Computed properties of ZnCdV2O7 (C2/m)

This crystal was derived from Cd2V2O7 (C2/m) by replacing 50% of the Cd by Zn in an ordered pattern, then rearranging the Zn and Cd atoms into a pattern of space group C2.

Structure relaxed by PBEsol in the program VASP. Also run on that structure: the hybrid HSE06 (VASP) and r2SCAN (VASP). Relaxed separately: the machine-learned potential PET-OMAD-S.

Computing times, on virtual CPUs of a shared server
Method | k-points | One run
PBEsol (VASP) | 4×3×3 | 3.9 min on 4 CPUs
r2SCAN (VASP) | 4×3×3 | 6.4 min on 8 CPUs
HSE06 (VASP) | 2×2×2 | 8.9 min on 8 CPUs
PET-OMAD-S | n/a | under 1 s on 1 CPU
One run is the wall time to compute the 22-atom cell from scratch, at fixed geometry with those k-points, plus any analysis of its bands, orbitals and charges, which differs between methods.

Property | Method and value
Band gap (eV) | PBEsol gives 2.10, HSE06 gives 3.64, r2SCAN gives 2.47
Formation energy (eV/atom) | PBEsol gives −2.036
Volume per atom (Å³) | PBEsol gives 12.94, PET-OMAD-S gives 12.91
Bulk modulus (GPa) | PET-OMAD-S gives 94
Harmonic-mean electron mass (m_e) | PBEsol gives 2.844
Harmonic-mean hole mass (m_e) | PBEsol gives 2.27

In PBEsol the gap is indirect; the valence edge is mainly O p; the conduction edge is mainly V d. Local-orbital PBE in the program CP2K disagrees on the harmonic-mean electron mass, giving 1.867 m_e.

At 0 K, PET-OMAD-S finds no imaginary vibration at the zone centre.

The crystal is monoclinic, C2/m (No. 12), with a = 10.713 Å, b = 8.803 Å, c = 6.652 Å, β = 114.9°. Its sites are O 8j (0.1019, 0.334, 0.338), 8j (0.3855, 0.342, 0.092), 4i (0.2816, 0, 0.291), 4i (0.6418, 0, 0.053), 4i (0.1432, 0, 0.549); V 4i (0.3077, 0, 0.571), 4i (0.2124, 0, 0.001); Zn 4g (0, 0.308, 0); Cd 4h (0, 0.196, 1/2). V has 4 O at 1.70 to 1.77 Å; Zn has 6 O at 2.06 to 2.20 Å; Cd has 6 O at 2.19 to 2.49 Å.